Crystal record: Hg5Se4Te (Immm)

Hg5Se4Te was derived from Pb5Se4Te (Immm) by replacing Pb by Sn, then replacing Sn by Hg.

VASP relaxed the cell in r2SCAN, with PBE PAW potentials (Se, Te, Hg), a 450 eV cutoff, Gaussian smearing of 0.1 eV. A copy was also relaxed with PBEsol (VASP) and the machine-learned potential PET-OMat-S.

Computing times, on virtual CPUs of a shared Intel Xeon server
Method | k-points | One run
r2SCAN (VASP) | 7×7×7 | 3.9 min on 8 CPUs
PBEsol (VASP) | 7×7×7 | 3.1 min on 2 CPUs
TASK (VASP) | 7×7×7 | 4.1 min on 6 CPUs
SCAN (VASP) | 7×7×7 | 8.1 min on 4 CPUs
HSE06 (VASP) | 4×4×4 | 35 min on 16 CPUs
PET-OMat-S | n/a | under 1 s on 1 CPU
One run is the wall time to compute the 10-atom cell from scratch, at fixed geometry with those k-points, plus any analysis of its bands, orbitals and charges, which differs between methods.

A machine-learned potential finds that this structure, once disturbed, distorts and gains at least 66 meV per atom. The density of states is a broadened average over interpolated bands, and can be 20% or more from the value at the Fermi level itself.

The crystal is orthorhombic (Immm). Its primitive cell in POSCAR format:
Hg5Se4Te
1.0
-4.0793 0 0
0 5.8922 0
2.0396 -2.9461 -10.2861
Se Te Hg
4 1 5
Direct
0.3969 0.8969 0.7939
0.6031 0.1031 0.2061
0.203 0.703 0.406
0.797 0.297 0.594
0 0.5 0
0 0 0
0.8022 0.8022 0.6044
0.1978 0.1978 0.3956
0.6079 0.6079 0.2158
0.3921 0.3921 0.7842

At 0 K, PET-OMat-S finds it unstable, with imaginary vibration at the zone centre (down to 82i cm⁻¹).

Property | r2SCAN | PBEsol | PET-OMat-S
Formation energy (eV/atom) | −0.086 | −0.091 | −0.028
Volume per atom (Å³) | 24.72 | 23.79 | 25.45
Density of states at E_F (states/eV per atom) | 0.45 | 0.50 | n/a

It has no band gap in r2SCAN. With 9×9×9 k-points in place of 7×7×7, r2SCAN gives a density of states at E_F of 0.49 states/eV per atom. Local-orbital vdW-DF2 in the program SIESTA disagrees on the volume per atom, giving 27.56 Å³.